Relaxed structures: WSSe

A second layer was laid on a sheet of WSSe, in different stackings. The atoms and the in-plane lattice relaxed, and the threefold axis kept the layers from sliding.

A sheet of WSSe, two layers, parallel, Se over S, relaxed in PBE+D3(BJ) (GPAW):
6
Lattice="3.2168 0 0 -1.6084 2.7858 0 0 0 23.2274" pbc="T T F"
Se 0 0 6.564
W 1.608 0.929 8.284
S 0 0 9.827
Se 0 0 13.4
W 1.608 0.929 15.12
S 0 0 16.665
